Relaxed structures: InGaAlSb3

In InGaAlSb3, one In atom in 4 was replaced by Si, Ti or Tl. All runs used one cell of 24 atoms, in which the atoms and the lattice relaxed.

InGaAlSb3 (P2), relaxed in r2SCAN:
{"group": "P2", "cell": {"a": 6.29, "b": 6.308, "c": 9.9, "beta": 108.51}, "sites": [["Al", "1a", 0, 0.9999, 0], ["Al", "1c", 0.5, 0.4999, 0], ["Ga", "2e", 0.1643, 0.5, 0.3285], ["In", "2e", 0.3333, 0.0001, 0.6666], ["Sb", "1b", 0, 0.2725, 0.5], ["Sb", "1d", 0.5, 0.7277, 0.5], ["Sb", "2e", 0.161, 0.7439, 0.8398], ["Sb", "2e", 0.3211, 0.256, 0.1602]]}

InGaAlSb3 (P2), relaxed in PBEsol:
{"group": "P2", "cell": {"a": 6.267, "b": 6.284, "c": 9.848, "beta": 108.53}, "sites": [["Al", "1a", 0, 0.9999, 0], ["Al", "1c", 0.5, 0.4999, 0], ["Ga", "2e", 0.1643, 0.5001, 0.3286], ["In", "2e", 0.3332, 0.0001, 0.6665], ["Sb", "1b", 0, 0.2725, 0.5], ["Sb", "1d", 0.5, 0.7278, 0.5], ["Sb", "2e", 0.161, 0.7439, 0.8395], ["Sb", "2e", 0.3213, 0.256, 0.1605]]}

InGaAlSb3 (P2), relaxed in r2SCAN+D3(BJ):
{"group": "P2", "cell": {"a": 6.258, "b": 6.277, "c": 9.847, "beta": 108.52}, "sites": [["Al", "1a", 0, 0.9999, 0], ["Al", "1c", 0.5, 0.4999, 0], ["Ga", "2e", 0.1642, 0.5, 0.3284], ["In", "2e", 0.3332, 0.0001, 0.6665], ["Sb", "1b", 0, 0.2729, 0.5], ["Sb", "1d", 0.5, 0.7273, 0.5], ["Sb", "2e", 0.161, 0.7439, 0.8398], ["Sb", "2e", 0.3211, 0.256, 0.1602]]}

Si substituting for In in InGaAlSb3 (P2), 1 in 4, relaxed in r2SCAN:
24
Lattice="6.2806 -0.0022 6.2907 -6.3054 0.0093 6.3155 3.1551 -9.2845 -0.0115" pbc="T T T"
Sb 1.641 -7.818 1.593
Sb 1.54 -1.56 1.64
Ga 3.146 -6.257 3.143
Al 0.022 -9.241 3.185
Ga -0.017 -3.094 3.194
Sb 4.775 -1.476 4.633
Sb 4.669 -7.808 4.673
Sb 1.512 -4.746 4.663
Sb -1.527 -1.493 4.7
Sb -1.558 -7.696 4.77
Al 3.103 -9.237 6.277
Si -0.005 -6.177 6.299
In 6.284 -6.189 6.289
In -3.123 -3.136 6.306
In 3.09 -3.038 6.301
Al -6.263 -0.016 6.335
Sb 1.538 -7.685 7.83
Sb -1.505 -4.758 7.947
Sb 1.469 -1.408 7.946
Sb 4.699 -4.615 7.982
Al -0.025 -9.252 9.414
Ga 3.138 -6.203 9.435
Ga -0.01 -3.064 9.418
Sb 1.55 -4.636 10.877

Si substituting for In in InGaAlSb3 (P2), 1 in 4, relaxed in PBEsol:
24
Lattice="6.2671 -0.0016 6.2731 -6.2674 0.0034 6.2733 3.1375 -9.2575 -0.0014" pbc="T T T"
Sb 1.63 -7.795 1.585
Sb 1.54 -1.566 1.643
Ga 3.136 -6.255 3.132
Al 0.023 -9.212 3.177
Ga -0.016 -3.091 3.183
Sb 4.764 -1.474 4.619
Sb 4.659 -7.783 4.664
Sb -1.556 -7.676 4.75
Sb 1.515 -4.725 4.654
Sb -1.513 -1.488 4.676
Al 3.099 -9.212 6.256
Si 0.003 -6.173 6.273
In 6.27 -6.171 6.269
In -3.103 -3.134 6.261
In 3.091 -3.024 6.286
Al -6.221 -0.036 6.295
Sb 1.545 -7.666 7.805
Sb -1.49 -4.738 7.903
Sb 1.478 -1.397 7.916
Sb 4.695 -4.602 7.954
Al -0.01 -9.234 9.372
Ga 3.141 -6.187 9.398
Ga 0.01 -3.059 9.367
Sb 1.559 -4.625 10.826

Si substituting for In in InGaAlSb3 (P2), 1 in 4, relaxed in r2SCAN+D3(BJ):
24
Lattice="6.2465 -0.0012 6.2578 -6.2795 0.0084 6.2908 3.1387 -9.2175 -0.0136" pbc="T T T"
Sb 1.633 -7.763 1.585
Sb 1.532 -1.553 1.631
Ga 3.127 -6.209 3.127
Al 0.018 -9.173 3.172
Ga -0.018 -3.074 3.18
Sb 4.642 -7.754 4.647
Sb 1.504 -4.714 4.639
Sb 4.751 -1.463 4.605
Sb -1.522 -1.485 4.679
Sb -1.553 -7.64 4.751
Al 3.081 -9.168 6.245
Si -0.009 -6.126 6.27
In 6.248 -6.142 6.256
In -3.11 -3.118 6.281
In 3.069 -3.01 6.268
Al -6.235 -0.017 6.309
Sb 1.523 -7.629 7.791
Sb -1.504 -4.729 7.918
Sb 4.667 -4.58 7.943
Sb 1.454 -1.395 7.911
Al -0.032 -9.183 9.367
Ga 3.116 -6.163 9.389
Ga -0.017 -3.043 9.374
Sb 1.536 -4.605 10.824

Ti substituting for In in InGaAlSb3 (P2), 1 in 4, spin-polarized, relaxed in r2SCAN:
24
Lattice="6.2445 0.0039 6.3439 -6.248 -0.0038 6.3475 3.1173 -9.3329 -0.001" pbc="T T T"
Sb 1.631 -7.845 1.621
Sb 1.543 -1.515 1.614
Ga 0 -3.06 3.145
Al 6.24 -9.325 3.18
Ga 3.122 -6.256 3.175
Sb 1.481 -4.723 4.613
Sb -1.579 -7.796 4.731
Sb 4.615 -7.836 4.729
Sb -1.502 -1.494 4.707
Sb 4.724 -1.496 4.738
Al 3.079 -9.305 6.348
Ti -0.013 -6.22 6.338
In 6.245 -6.219 6.345
In 3.059 -3.124 6.336
Al -6.216 -0.005 6.342
In -3.06 -3.15 6.355
Sb 1.546 -7.779 7.956
Sb 1.471 -1.477 7.974
Sb -1.479 -4.732 8.086
Sb 4.662 -4.656 8.056
Al 6.234 -9.328 9.505
Ga 3.113 -6.266 9.515
Ga -0.004 -3.058 9.548
Sb 1.572 -4.66 10.98

Ti substituting for In in InGaAlSb3 (P2), 1 in 4, spin-polarized, relaxed in PBEsol:
24
Lattice="6.218 0.0053 6.303 -6.2241 -0.005 6.3091 3.1028 -9.2863 -0.0018" pbc="T T T"
Sb 1.621 -7.805 1.612
Sb 1.541 -1.518 1.601
Ga 0.002 -3.045 3.13
Al -0.012 -9.278 3.151
Ga 3.106 -6.222 3.157
Sb 1.456 -4.714 4.607
Sb 4.598 -7.793 4.696
Sb -1.57 -7.745 4.727
Sb -1.495 -1.488 4.677
Sb 4.694 -1.489 4.704
Al 3.067 -9.258 6.304
Ti -0.02 -6.191 6.301
In 6.22 -6.186 6.303
In -3.044 -3.141 6.309
In 3.043 -3.111 6.3
Al -6.196 -0.014 6.305
Sb 1.529 -7.728 7.883
Sb 1.466 -1.464 7.927
Sb -1.463 -4.72 8.022
Sb 4.646 -4.633 8.007
Al -0.013 -9.276 9.456
Ga 3.097 -6.236 9.453
Ga -0.008 -3.038 9.484
Sb 1.559 -4.636 10.906

Ti substituting for In in InGaAlSb3 (P2), 1 in 4, spin-polarized, relaxed in r2SCAN+D3(BJ):
24
Lattice="6.2093 0.0045 6.3148 -6.2133 -0.0043 6.319 3.0991 -9.2797 -0.0012" pbc="T T T"
Sb 1.622 -7.802 1.613
Sb 1.538 -1.507 1.604
Ga -0.001 -3.039 3.127
Al 6.204 -9.272 3.166
Ga 3.104 -6.223 3.161
Sb 1.468 -4.697 4.587
Sb -1.571 -7.752 4.708
Sb 4.588 -7.792 4.709
Sb -1.493 -1.485 4.685
Sb 4.695 -1.487 4.72
Al 3.058 -9.25 6.32
Ti -0.016 -6.183 6.307
In 6.211 -6.182 6.317
In -3.036 -3.137 6.328
In 3.036 -3.11 6.306
Al -6.18 -0.006 6.313
Sb 1.533 -7.733 7.921
Sb 1.46 -1.467 7.937
Sb 4.634 -4.628 8.02
Sb -1.467 -4.707 8.056
Al 6.198 -9.275 9.46
Ga 3.094 -6.23 9.471
Ga -0.003 -3.036 9.509
Sb 1.564 -4.633 10.93

Tl substituting for In in InGaAlSb3 (P2), 1 in 4, relaxed in r2SCAN:
24
Lattice="6.2991 -0.0007 6.32 -6.2993 0.0007 6.3202 3.1507 -9.399 0" pbc="T T T"
Sb 1.631 -7.89 1.619
Sb 1.516 -1.497 1.613
Ga 3.15 -6.313 3.161
Ga -0.001 -3.081 3.151
Al 3.148 -0.005 3.166
Sb 1.592 -4.678 4.577
Sb -1.644 -7.913 4.682
Sb 4.669 -7.893 4.703
Sb -1.518 -1.507 4.7
Sb 4.78 -1.505 4.71
Al 9.445 -9.394 6.32
Tl 0.001 -6.259 6.321
In 6.3 -6.267 6.32
In -3.155 -3.127 6.317
In 3.156 -3.139 6.323
Al 0.005 -0.007 6.318
Sb 1.52 -1.516 7.935
Sb 1.649 -7.915 7.956
Sb 4.726 -4.704 8.044
Sb -1.594 -4.675 8.063
Ga 3.151 -6.313 9.48
Ga 0.002 -3.083 9.49
Al 3.151 -0.007 9.473
Sb 1.576 -4.702 10.919

Tl substituting for In in InGaAlSb3 (P2), 1 in 4, relaxed in PBEsol:
24
Lattice="6.2758 -0.0011 6.2951 -6.2756 0.001 6.2949 3.1394 -9.3479 0.0001" pbc="T T T"
Sb 1.624 -7.845 1.612
Sb 1.511 -1.491 1.606
Ga 3.138 -6.279 3.148
Ga -0.001 -3.064 3.139
Al 3.136 -0.006 3.153
Sb 1.587 -4.652 4.559
Sb -1.635 -7.867 4.664
Sb 4.653 -7.848 4.684
Sb -1.513 -1.501 4.682
Sb 4.762 -1.5 4.691
Al 9.41 -9.343 6.295
Tl 0.001 -6.223 6.296
In 6.277 -6.231 6.296
In -3.143 -3.111 6.292
In 3.145 -3.124 6.298
Al 0.005 -0.006 6.293
Sb 1.642 -7.87 7.923
Sb 1.516 -1.51 7.903
Sb 4.709 -4.679 8.013
Sb -1.588 -4.65 8.031
Ga 3.139 -6.28 9.443
Al 3.139 -0.008 9.435
Ga 0.002 -3.065 9.452
Sb 1.571 -4.677 10.876

Tl substituting for In in InGaAlSb3 (P2), 1 in 4, relaxed in r2SCAN+D3(BJ):
24
Lattice="6.2667 -0.0007 6.2884 -6.2669 0.0007 6.2886 3.1345 -9.3471 -0.0001" pbc="T T T"
Sb 1.623 -7.847 1.611
Sb 1.508 -1.488 1.605
Ga 3.134 -6.28 3.145
Ga -0.001 -3.063 3.135
Al 3.132 -0.005 3.15
Sb 1.584 -4.652 4.552
Sb -1.635 -7.869 4.659
Sb 4.645 -7.85 4.679
Sb -1.51 -1.498 4.677
Sb 4.755 -1.497 4.686
Al 9.397 -9.342 6.289
Tl 0.001 -6.223 6.29
In 6.267 -6.231 6.289
In -3.139 -3.111 6.286
In 3.139 -3.123 6.292
Al 0.004 -0.006 6.287
Sb 1.64 -7.872 7.916
Sb 1.512 -1.507 7.895
Sb 4.702 -4.679 8.006
Sb -1.586 -4.65 8.025
Ga 3.134 -6.28 9.433
Ga 0.002 -3.064 9.442
Al 3.135 -0.007 9.426
Sb 1.567 -4.676 10.863
